Relaxed structures: PtS2

Shear strain was applied to PtS2 between [1-100] and [0001]. The strain is the decrease of the right angle between them, in hundredths of a radian. Only the atoms relaxed in the strained cells.

PtS2 (P-3m1), +0.75% shear strain between [1-100] and [0001], relaxed in HSE06+D3 (VASP):
{"group": "C2/m", "cell": {"a": 6.121, "b": 3.534, "c": 5.121, "beta": 90.43}, "sites": [["Pt", "2a", 0, 0, 0], ["S", "4i", 0.168, 0.5, 0.2357]]}

PtS2 (P-3m1), +0.75% shear strain between [1-100] and [0001], relaxed in rev-vdW-DF2 (Quantum ESPRESSO):
{"group": "C2/m", "cell": {"a": 6.215, "b": 3.588, "c": 4.875, "beta": 90.43}, "sites": [["Pt", "2a", 0, 0, 0], ["S", "4i", 0.1679, 0.5, 0.2503]]}

PtS2 (P-3m1), +0.75% shear strain between [1-100] and [0001], relaxed in r2SCAN+D3(BJ) (VASP):
{"group": "C2/m", "cell": {"a": 6.152, "b": 3.552, "c": 5.079, "beta": 90.43}, "sites": [["Pt", "2a", 0, 0, 0], ["S", "4i", 0.168, 0.5, 0.2406]]}

PtS2 (P-3m1), +1.5% shear strain between [1-100] and [0001], relaxed in HSE06+D3 (VASP):
{"group": "C2/m", "cell": {"a": 6.122, "b": 3.534, "c": 5.121, "beta": 90.86}, "sites": [["Pt", "2a", 0, 0, 0], ["S", "4i", 0.1694, 0.5, 0.2356]]}

PtS2 (P-3m1), +1.5% shear strain between [1-100] and [0001], relaxed in rev-vdW-DF2 (Quantum ESPRESSO):
{"group": "C2/m", "cell": {"a": 6.215, "b": 3.588, "c": 4.875, "beta": 90.86}, "sites": [["Pt", "2a", 0, 0, 0], ["S", "4i", 0.1692, 0.5, 0.2503]]}

PtS2 (P-3m1), +1.5% shear strain between [1-100] and [0001], relaxed in r2SCAN+D3(BJ) (VASP):
{"group": "C2/m", "cell": {"a": 6.152, "b": 3.552, "c": 5.079, "beta": 90.86}, "sites": [["Pt", "2a", 0, 0, 0], ["S", "4i", 0.1693, 0.5, 0.2406]]}

PtS2 (P-3m1), +2.25% shear strain between [1-100] and [0001], relaxed in rev-vdW-DF2 (Quantum ESPRESSO):
{"group": "C2/m", "cell": {"a": 6.215, "b": 3.588, "c": 4.875, "beta": 91.29}, "sites": [["Pt", "2a", 0, 0, 0], ["S", "4i", 0.1704, 0.5, 0.2503]]}
